Crystal record: Ti12Zn2AlGa (Fm-3)

This crystal was modelled from Ti6ZnGa (Pm-3) by replacing 50% of the Ga by Al in an ordered pattern.

How was it computed?
r2SCAN: meta-GGA DFT (VASP), gave the structure
PBEsol: plane-wave DFT (VASP), relaxed for itself
SevenNet-0: machine-learned potential, relaxed for itself
LDA: plane-wave DFT (GPAW), at the r2SCAN geometry

Computing times, on virtual CPUs of a shared Intel Xeon server
Method | k-points | One run
r2SCAN (VASP) | 6×6×6 | not given
PBEsol (VASP) | 6×6×6 | not given
LDA (GPAW) | 6×6×6 | 16 min on 4 CPUs
MS-B86bl (VASP) | 6×6×6 | not given
SevenNet-0 | n/a | under 1 s on 1 CPU
One run is the wall time to compute the 16-atom cell from scratch, at fixed geometry with those k-points, plus any analysis of its bands, orbitals and charges, which differs between methods.

The density of states is a broadened average over interpolated bands, and can be 20% or more from the value at the Fermi level itself.

Where are the atoms?
The crystal is cubic, Fm-3 (No. 202), with a = 10.118 Å. Its sites are Ti 48h (0, 0.1258, 0.2506); Zn 8c (1/4, 1/4, 1/4); Al 4a (0, 0, 0); Ga 4b (0, 0, 1/2).

What is known of its stability?
At 0 K, SevenNet-0 finds no imaginary vibration at the zone centre.

What does the calculation predict?
Property | Method and value
Formation energy (eV/atom) | r2SCAN gives −0.212, PBEsol gives −0.223, SevenNet-0 gives −0.265
Volume per atom (Å³) | r2SCAN gives 16.19, PBEsol gives 15.66, SevenNet-0 gives 16.27
Bulk modulus (GPa) | SevenNet-0 gives 106
Density of states within 0.4 eV of E_F (states/eV per atom) | r2SCAN gives 1.11, PBEsol gives 1.16, LDA gives 1.22

It has no band gap in r2SCAN, and the states at the Fermi level are mainly Ti d.